Relaxed structures: LaGaO3

One point defect at a time was put into LaGaO3: Ga vacancy; La-on-Ga antisite; La vacancy. The perfect cell has 30 atoms. Its lattice was held, and the atoms relaxed.

A neutral Ga vacancy in LaGaO3 (R-3c), 30-atom cell, spin-polarized, relaxed in r2SCAN (VASP):
{"group": "P-3", "cell": {"a": 5.539, "c": 13.356}, "sites": [["Ga", "1b", 0, 0, 0.5], ["Ga", "2d", "1/3", "2/3", 0.1734], ["Ga", "2d", "1/3", "2/3", 0.6658], ["La", "2c", 0, 0, 0.2377], ["La", "2d", "1/3", "2/3", 0.4191], ["La", "2d", "1/3", "2/3", 0.9275], ["O", "6g", 0.0012, 0.5636, 0.7496], ["O", "6g", 0.1044, 0.335, 0.5827], ["O", "6g", 0.1194, 0.7707, 0.083]]}

A neutral La-on-Ga antisite in LaGaO3 (R-3c), 30-atom cell, relaxed in r2SCAN (VASP):
30
Lattice="-5.5394 0 0 -2.7697 -4.7973 0 0 0 13.3561" pbc="T T T"
La -8.222 -4.761 0.038
O -3.83 -1.388 0.828
La -5.404 -3.203 1.304
O -2.098 -3.268 1.638
O -1.405 -0.465 1.621
Ga -2.711 -1.594 2.381
O -4.177 -2.573 3.291
O -5.995 -4.759 3.465
La -2.811 -4.72 3.58
O -1.38 -1.979 3.749
Ga -5.599 -3.138 4.528
O -4.279 -4.183 5.535
O -5.162 -1.56 5.636
La -2.795 -1.528 5.623
O -7.043 -3.677 5.735
Ga -2.806 -4.756 6.68
O -1.33 -1.069 7.633
O -3.183 -3.172 7.793
La -5.59 -3.149 7.752
O -4.109 -0.48 7.839
Ga -2.82 -1.541 8.813
La -2.816 -4.754 9.795
O -5.153 -4.7 9.765
O -1.542 -2.568 9.862
O -4.343 -2.066 10
Ga -5.623 -3.209 11.006
O -6.87 -4.515 11.641
La -2.844 -1.639 11.93
O -4.226 -3.768 12.138
O -6.159 -1.976 12.409

A neutral La vacancy in LaGaO3 (R-3c), 30-atom cell, spin-polarized, relaxed in r2SCAN (VASP):
{"group": "P321", "cell": {"a": 5.539, "c": 13.356}, "sites": [["Ga", "2c", 0, 0, 0.2439], ["Ga", "2d", "1/3", "2/3", 0.4154], ["Ga", "2d", "1/3", "2/3", 0.9104], ["La", "1b", 0, 0, 0.5], ["La", "2d", "1/3", "2/3", 0.1679], ["La", "2d", "1/3", "2/3", 0.6645], ["O", "3e", 0, 0.4617, 0], ["O", "3f", 0, 0.5608, 0.5], ["O", "6g", 0.1058, 0.3322, 0.333], ["O", "6g", 0.1076, 0.762, 0.8277]]}
